Relaxed structures: V4ZnC2S

Films of V4ZnC2S with (11-20) faces were cut to different thicknesses. Each has the bulk's composition, and bare surfaces. Indices refer to the conventional cell of the ordered crystal (P-6m2). The in-plane lattice was held at the bulk's, and all atoms relaxed.

V4ZnC2S (P-6m2), relaxed in PBEsol:
{"group": "P-6m2", "cell": {"a": 2.985, "c": 11.678}, "sites": [["C", "2h", "1/3", "2/3", 0.2647], ["S", "1b", 0, 0, 0.5], ["V", "2g", 0, 0, 0.1804], ["V", "2i", "2/3", "1/3", 0.361], ["Zn", "1e", "2/3", "1/3", 0]]}

V4ZnC2S (P-6m2), relaxed in r2SCAN+D3(BJ)-ATM:
{"group": "P-6m2", "cell": {"a": 3.004, "c": 11.674}, "sites": [["C", "2h", "1/3", "2/3", 0.2642], ["S", "1b", 0, 0, 0.5], ["V", "2g", 0, 0, 0.1803], ["V", "2i", "2/3", "1/3", 0.361], ["Zn", "1e", "2/3", "1/3", 0]]}

The (11-20) surface of V4ZnC2S (P-6m2), 4.5 Å film, relaxed in r2SCAN:
24
Lattice="11.7168 0 0 0 5.2217 0 0 0 15.9854" pbc="T T F"
S 5.858 1.456 5.601
C 3.139 4.318 6.576
C 8.578 4.318 6.576
Zn 0 2.46 6.651
V 4.366 2.778 6.742
V 7.351 2.778 6.742
V 1.884 0.606 6.874
V 9.833 0.606 6.874
V 4.17 0.019 7.993
V 7.547 0.019 7.993
C 3.18 1.738 7.993
C 8.537 1.738 7.993
V 2.129 3.403 7.993
V 9.588 3.403 7.993
S 5.858 3.832 7.993
Zn 0 4.652 7.993
V 1.884 0.606 9.111
V 9.833 0.606 9.111
V 4.366 2.778 9.244
V 7.351 2.778 9.244
Zn 0 2.46 9.334
C 3.139 4.318 9.41
C 8.578 4.318 9.41
S 5.858 1.456 10.385

The (11-20) surface of V4ZnC2S (P-6m2), 4.5 Å film, relaxed in PBEsol:
24
Lattice="11.6783 0 0 0 5.17 0 0 0 15.9854" pbc="T T F"
S 5.839 1.055 6.036
C 3.182 4.318 6.546
C 8.497 4.318 6.546
Zn 0 2.451 6.71
V 4.322 2.752 6.691
V 7.356 2.752 6.691
V 1.977 0.655 6.877
V 9.701 0.655 6.877
V 4.314 0.083 7.993
V 7.364 0.083 7.993
C 3.218 1.76 7.993
C 8.461 1.76 7.993
V 2.176 3.464 7.993
V 9.502 3.464 7.993
S 5.839 3.623 7.993
Zn 0 4.725 7.993
V 1.977 0.655 9.109
V 9.701 0.655 9.109
Zn 0 2.451 9.275
V 4.322 2.752 9.295
V 7.356 2.752 9.295
C 3.182 4.318 9.44
C 8.497 4.318 9.44
S 5.839 1.055 9.949

The (11-20) surface of V4ZnC2S (P-6m2), 4.5 Å film, relaxed in r2SCAN+D3(BJ)-ATM:
24
Lattice="11.6744 0 0 0 5.2033 0 0 0 15.9854" pbc="T T F"
S 5.837 1.259 5.815
C 3.134 4.321 6.565
C 8.541 4.321 6.565
Zn 0 2.467 6.658
V 4.334 2.775 6.743
V 7.341 2.775 6.743
V 1.889 0.622 6.873
V 9.785 0.622 6.873
V 4.198 0.057 7.993
V 7.476 0.057 7.993
C 3.161 1.748 7.993
C 8.514 1.748 7.993
V 2.127 3.424 7.993
V 9.547 3.424 7.993
S 5.837 3.791 7.993
Zn 0 4.663 7.993
V 1.889 0.622 9.113
V 9.785 0.622 9.113
V 4.334 2.775 9.242
V 7.341 2.775 9.242
Zn 0 2.467 9.327
C 3.134 4.321 9.42
C 8.541 4.321 9.42
S 5.837 1.259 10.171

The (11-20) surface of V4ZnC2S (P-6m2), 6.0 Å film, relaxed in r2SCAN:
32
Lattice="11.7168 0 0 0 5.2217 0 0 0 17.4781" pbc="T T F"
S 5.858 1.107 5.888
C 3.112 4.283 6.477
C 8.605 4.283 6.477
V 2.244 0.753 6.644
V 9.473 0.753 6.644
V 4.239 2.69 6.637
V 7.478 2.69 6.637
Zn 0 2.254 7.111
Zn 0 5.072 7.788
V 4.283 0.055 7.944
V 7.434 0.055 7.944
C 3.2 1.823 8.015
C 8.516 1.823 8.015
S 5.858 3.542 7.964
V 2.143 3.554 8.04
V 9.574 3.554 8.04
V 2.143 0.943 9.438
V 9.574 0.943 9.438
S 5.858 0.932 9.514
V 4.283 2.666 9.534
V 7.434 2.666 9.534
C 3.2 4.434 9.463
C 8.516 4.434 9.463
Zn 0 2.461 9.69
Zn 0 4.865 10.367
V 4.239 0.079 10.841
V 7.478 0.079 10.841
V 2.244 3.364 10.835
V 9.473 3.364 10.835
C 3.112 1.673 11.001
C 8.605 1.673 11.001
S 5.858 3.717 11.59

The (11-20) surface of V4ZnC2S (P-6m2), 6.0 Å film, relaxed in PBEsol:
32
Lattice="11.6783 0 0 0 5.17 0 0 0 17.4781" pbc="T T F"
S 5.839 1.038 5.997
C 3.11 4.267 6.505
C 8.568 4.267 6.505
V 2.201 0.752 6.666
V 9.477 0.752 6.666
V 4.236 2.663 6.657
V 7.442 2.663 6.657
Zn 0 2.262 7.09
Zn 0 5.02 7.806
V 4.289 0.057 7.969
V 7.389 0.057 7.969
C 3.188 1.794 8.016
C 8.491 1.794 8.016
S 5.839 3.503 7.968
V 2.14 3.511 8.051
V 9.538 3.511 8.051
V 2.14 0.926 9.427
V 9.538 0.926 9.427
S 5.839 0.918 9.51
V 4.289 2.642 9.509
V 7.389 2.642 9.509
C 3.188 4.379 9.462
C 8.491 4.379 9.462
Zn 0 2.435 9.672
Zn 0 4.847 10.388
V 4.236 0.078 10.821
V 7.442 0.078 10.821
V 2.201 3.337 10.813
V 9.477 3.337 10.813
C 3.11 1.682 10.973
C 8.568 1.682 10.973
S 5.839 3.623 11.481

The (11-20) surface of V4ZnC2S (P-6m2), 6.0 Å film, relaxed in r2SCAN+D3(BJ)-ATM:
32
Lattice="11.6744 0 0 0 5.2033 0 0 0 17.4781" pbc="T T F"
S 5.837 1.086 5.904
C 3.095 4.27 6.478
C 8.579 4.27 6.478
V 2.23 0.757 6.641
V 9.445 0.757 6.641
V 4.223 2.677 6.638
V 7.452 2.677 6.638
Zn 0 2.253 7.104
Zn 0 5.062 7.8
V 4.269 0.055 7.945
V 7.405 0.055 7.945
C 3.185 1.816 8.018
C 8.49 1.816 8.018
V 2.127 3.54 8.04
S 5.837 3.527 7.965
V 9.547 3.54 8.04
V 2.127 0.939 9.438
V 9.547 0.939 9.438
S 5.837 0.925 9.513
V 4.269 2.657 9.533
V 7.405 2.657 9.533
C 3.185 4.417 9.46
C 8.49 4.417 9.46
Zn 0 2.46 9.678
Zn 0 4.854 10.375
V 4.223 0.076 10.84
V 7.452 0.076 10.84
V 2.23 3.359 10.837
V 9.445 3.359 10.837
C 3.095 1.668 11
C 8.579 1.668 11
S 5.837 3.688 11.574

The (11-20) surface of V4ZnC2S (P-6m2), 7.5 Å film, relaxed in r2SCAN:
40
Lattice="11.7168 0 0 0 5.2217 0 0 0 18.9709" pbc="T T F"
S 5.858 1.075 5.902
C 3.079 4.254 6.459
C 8.637 4.254 6.459
V 4.223 2.681 6.638
V 7.493 2.681 6.638
V 2.16 0.674 6.655
V 9.557 0.674 6.655
Zn 0 2.249 7.016
V 4.254 0.043 7.912
V 7.462 0.043 7.912
S 5.858 3.558 7.874
C 3.171 1.801 7.989
C 8.546 1.801 7.989
V 2.129 3.538 8.046
V 9.588 3.538 8.046
Zn 0 5.143 8.135
V 2.194 0.939 9.485
S 5.858 0.911 9.485
V 9.522 0.939 9.485
Zn 0 2.646 9.485
V 4.291 2.702 9.485
V 7.425 2.702 9.485
C 3.191 4.438 9.485
C 8.526 4.438 9.485
Zn 0 5.143 10.836
V 2.129 3.538 10.925
V 9.588 3.538 10.925
C 3.171 1.801 10.982
C 8.546 1.801 10.982
V 4.254 0.043 11.059
V 7.462 0.043 11.059
S 5.858 3.558 11.097
Zn 0 2.249 11.955
V 2.16 0.674 12.316
V 9.557 0.674 12.316
V 4.223 2.681 12.333
V 7.493 2.681 12.333
C 3.079 4.254 12.512
C 8.637 4.254 12.512
S 5.858 1.075 13.069

The (11-20) surface of V4ZnC2S (P-6m2), 7.5 Å film, relaxed in PBEsol:
40
Lattice="11.6783 0 0 0 5.17 0 0 0 18.9709" pbc="T T F"
S 5.839 1.017 6.006
C 3.082 4.245 6.488
C 8.596 4.245 6.488
V 2.099 0.664 6.698
V 9.58 0.664 6.698
V 4.226 2.665 6.67
V 7.452 2.665 6.67
Zn 0 2.296 6.992
V 4.264 0.054 7.931
V 7.415 0.054 7.931
S 5.839 3.511 7.903
C 3.152 1.767 7.988
C 8.526 1.767 7.988
V 2.134 3.502 8.058
V 9.544 3.502 8.058
Zn 0 5.085 8.15
V 2.18 0.914 9.485
S 5.839 0.892 9.485
V 9.498 0.914 9.485
Zn 0 2.6 9.485
V 4.274 2.642 9.485
V 7.404 2.642 9.485
C 3.195 4.384 9.485
C 8.483 4.384 9.485
Zn 0 5.085 10.821
V 2.134 3.502 10.913
V 9.544 3.502 10.913
V 4.264 0.054 11.04
V 7.415 0.054 11.04
C 3.152 1.767 10.983
C 8.526 1.767 10.983
S 5.839 3.511 11.068
Zn 0 2.296 11.979
V 2.099 0.664 12.273
V 9.58 0.664 12.273
V 4.226 2.665 12.301
V 7.452 2.665 12.301
C 3.082 4.245 12.482
C 8.596 4.245 12.482
S 5.839 1.017 12.965

The (11-20) surface of V4ZnC2S (P-6m2), 7.5 Å film, relaxed in r2SCAN+D3(BJ)-ATM:
40
Lattice="11.6744 0 0 0 5.2033 0 0 0 18.9709" pbc="T T F"
S 5.837 1.057 5.916
C 3.063 4.241 6.463
C 8.611 4.241 6.463
V 4.206 2.669 6.64
V 7.468 2.669 6.64
V 2.148 0.68 6.654
V 9.526 0.68 6.654
Zn 0 2.252 7.017
V 4.242 0.042 7.917
V 7.432 0.042 7.917
S 5.837 3.541 7.878
C 3.156 1.794 7.993
C 8.518 1.794 7.993
V 2.115 3.525 8.049
V 9.559 3.525 8.049
Zn 0 5.13 8.142
V 2.179 0.936 9.485
S 5.837 0.904 9.485
V 9.495 0.936 9.485
Zn 0 2.631 9.485
V 4.277 2.69 9.485
V 7.397 2.69 9.485
C 3.176 4.421 9.485
C 8.498 4.421 9.485
Zn 0 5.13 10.829
V 2.115 3.525 10.922
V 9.559 3.525 10.922
C 3.156 1.794 10.978
C 8.518 1.794 10.978
V 4.242 0.042 11.054
V 7.432 0.042 11.054
S 5.837 3.541 11.093
Zn 0 2.252 11.954
V 2.148 0.68 12.317
V 9.526 0.68 12.317
V 4.206 2.669 12.331
V 7.468 2.669 12.331
C 3.063 4.241 12.508
C 8.611 4.241 12.508
S 5.837 1.057 13.055
